Relaxed structures: Ba2SnTiO6

In Ba2SnTiO6, one Sn atom in 4 was replaced by Sc or Hf. All runs used one cell of 40 atoms, in which the atoms and the lattice relaxed.

Sc substituting for Sn in Ba2SnTiO6 (Fm-3m), 1 in 4, relaxed in PBEsol (VASP):
{"group": "Pm-3m", "cell": {"a": 8.125}, "sites": [["Ba", "8g", 0.2519, 0.2519, 0.2519], ["O", "6e", 0, 0, 0.2433], ["O", "6f", 0.24, 0.5, 0.5], ["O", "12h", 0, 0.2555, 0.5], ["Sc", "1b", 0.5, 0.5, 0.5], ["Sn", "3d", 0, 0, 0.5], ["Ti", "1a", 0, 0, 0], ["Ti", "3c", 0, 0.5, 0.5]]}

Hf substituting for Sn in Ba2SnTiO6 (Fm-3m), 1 in 4, relaxed in PBEsol (VASP):
{"group": "Pm-3m", "cell": {"a": 8.121}, "sites": [["Ba", "8g", 0.2497, 0.2497, 0.2497], ["Hf", "1b", 0.5, 0.5, 0.5], ["O", "6e", 0, 0, 0.2434], ["O", "6f", 0.244, 0.5, 0.5], ["O", "12h", 0, 0.2565, 0.5], ["Sn", "3d", 0, 0, 0.5], ["Ti", "1a", 0, 0, 0], ["Ti", "3c", 0, 0.5, 0.5]]}
